Relaxed structures: HfRh2Zn

In HfRh2Zn, a fraction x of the Hf atoms was replaced by Nb. Every composition used one cell of 12 atoms with 3 of these sites, and the atoms and the lattice relaxed.

HfRh2Zn (Immm), relaxed in PBEsol (our DFT code):
{"group": "Immm", "cell": {"a": 4.379, "b": 4.382, "c": 6.199}, "sites": [["Hf", "2a", 0, 0, 0], ["Rh", "4j", 0, 0.5, 0.2499], ["Zn", "2c", 0, 0, 0.5]]}

HfRh2Zn (Immm), relaxed in SOGGA11 (VASP):
{"group": "Immm", "cell": {"a": 4.452, "b": 4.455, "c": 6.303}, "sites": [["Hf", "2a", 0, 0, 0], ["Rh", "4j", 0, 0.5, 0.2499], ["Zn", "2c", 0, 0, 0.5]]}

HfRh2Zn (Immm), relaxed in HSE06 (our DFT code):
{"group": "Immm", "cell": {"a": 4.403, "b": 4.409, "c": 6.231}, "sites": [["Hf", "2a", 0, 0, 0], ["Rh", "4j", 0, 0.5, 0.2499], ["Zn", "2c", 0, 0, 0.5]]}

Hf2NbRh6Zn3 (Immm), relaxed in SOGGA11 (VASP):
{"group": "Immm", "cell": {"a": 4.437, "b": 6.265, "c": 13.302}, "sites": [["Hf", "4i", 0, 0, 0.334], ["Nb", "2a", 0, 0, 0], ["Rh", "4h", 0, 0.2589, 0.5], ["Rh", "8l", 0, 0.2457, 0.1635], ["Zn", "2d", 0, 0.5, 0], ["Zn", "4j", 0, 0.5, 0.331]]}

Hf2NbRh6Zn3 (Immm), relaxed in HSE06 (our DFT code):
{"group": "Immm", "cell": {"a": 4.389, "b": 6.196, "c": 13.162}, "sites": [["Hf", "4i", 0, 0, 0.3336], ["Nb", "2a", 0, 0, 0], ["Rh", "4h", 0, 0.2575, 0.5], ["Rh", "8l", 0, 0.2464, 0.164], ["Zn", "2d", 0, 0.5, 0], ["Zn", "4j", 0, 0.5, 0.3319]]}

HfNb2Rh6Zn3 (Immm), unstable to distortion according to a learned potential, relaxed in r2SCAN (our DFT code):
{"group": "Immm", "cell": {"a": 4.403, "b": 6.104, "c": 13.207}, "sites": [["Hf", "2c", 0, 0, 0.5], ["Nb", "4i", 0, 0, 0.1667], ["Rh", "4g", 0, 0.2434, 0], ["Rh", "8l", 0, 0.2534, 0.3307], ["Zn", "2b", 0, 0.5, 0.5], ["Zn", "4j", 0, 0.5, 0.165]]}

HfNb2Rh6Zn3 (Immm), unstable to distortion according to a learned potential, relaxed in HSE06 (our DFT code):
{"group": "Immm", "cell": {"a": 4.397, "b": 6.094, "c": 13.189}, "sites": [["Hf", "2c", 0, 0, 0.5], ["Nb", "4i", 0, 0, 0.1668], ["Rh", "4g", 0, 0.2425, 0], ["Rh", "8l", 0, 0.2539, 0.3303], ["Zn", "2b", 0, 0.5, 0.5], ["Zn", "4j", 0, 0.5, 0.165]]}

NbRh2Zn (Immm), relaxed in PBEsol (our DFT code):
{"group": "Immm", "cell": {"a": 4.331, "b": 4.332, "c": 6.144}, "sites": [["Nb", "2a", 0, 0, 0], ["Rh", "4j", 0, 0.5, 0.2499], ["Zn", "2c", 0, 0, 0.5]]}
